Relaxed structures: Al3GaO6

In Al3GaO6, one Ga atom in 4 was replaced by Si or Ti. All runs used one cell of 40 atoms, in which the atoms and the lattice relaxed.

Ti substituting for Ga in Al3GaO6 (R3), 1 in 4, spin-polarized, relaxed in PBEsol (VASP):
{"group": "R3", "cell": {"a": 9.687, "c": 13.148}, "sites": [["Al", "3a", 0, 0, 0.1488], ["Al", "3a", 0, 0, 0.6467], ["Al", "3a", 0, 0, 0.8519], ["Al", "9b", 0.0003, 0.5009, 0.8519], ["Al", "9b", 0.0013, 0.5004, 0.6469], ["Al", "9b", 0.1671, 0.8328, 0.4846], ["Ga", "9b", 0.0004, 0.5005, 0.3586], ["O", "9b", 0.0122, 0.1768, 0.5804], ["O", "9b", 0.0124, 0.6764, 0.5815], ["O", "9b", 0.0199, 0.8415, 0.0832], ["O", "9b", 0.0207, 0.341, 0.083], ["O", "9b", 0.1528, 0.1457, 0.7502], ["O", "9b", 0.1549, 0.6804, 0.0849], ["O", "9b", 0.1575, 0.0025, 0.2464], ["O", "9b", 0.1649, 0.4877, 0.5804], ["Ti", "3a", 0, 0, 0.3566]]}
